Relaxed structures: Al4PAs3

In Al4PAs3, one Al atom in 16 (next to 4 As) was replaced by Cd or Pb. All runs used one cell of 32 atoms, in which the atoms and the lattice relaxed.

Cd substituting for Al (next to 4 As) in Al4PAs3 (Pmm2), 1 in 16, relaxed in PBEsol (GPAW):
{"group": "Fmm2", "cell": {"a": 15.962, "b": 15.979, "c": 11.313}, "sites": [["Al", "4a", 0, 0, 0.8726], ["Al", "8b", 0.25, 0.25, 0.3813], ["Al", "8c", 0, 0.249, 0.8805], ["Al", "8d", 0.249, 0, 0.8737], ["Al", "16e", 0.125, 0.1295, 0.1214], ["Al", "16e", 0.1262, 0.1285, 0.624], ["As", "8c", 0, 0.126, 0.7493], ["As", "8c", 0, 0.1328, 0.2443], ["As", "8d", 0.1239, 0, 0.0009], ["As", "8d", 0.131, 0, 0.507], ["As", "16e", 0.2489, 0.1272, 0.2512], ["Cd", "4a", 0, 0, 0.3729], ["P", "16e", 0.1253, 0.2491, 0.4985]]}

Pb substituting for Al (next to 4 As) in Al4PAs3 (Pmm2), 1 in 16, spin-polarized, relaxed in PBEsol (GPAW):
{"group": "Fmm2", "cell": {"a": 16.034, "b": 16.06, "c": 11.338}, "sites": [["Al", "4a", 0, 0, 0.8729], ["Al", "8b", 0.25, 0.25, 0.3811], ["Al", "8c", 0, 0.2464, 0.8825], ["Al", "8d", 0.2466, 0, 0.8728], ["Al", "16e", 0.1264, 0.1304, 0.6259], ["Al", "16e", 0.127, 0.1299, 0.1192], ["As", "8c", 0, 0.1254, 0.7497], ["As", "8c", 0, 0.1412, 0.2371], ["As", "8d", 0.1233, 0, 0.001], ["As", "8d", 0.1378, 0, 0.5135], ["As", "16e", 0.249, 0.1274, 0.2517], ["P", "16e", 0.1258, 0.249, 0.4982], ["Pb", "4a", 0, 0, 0.3718]]}
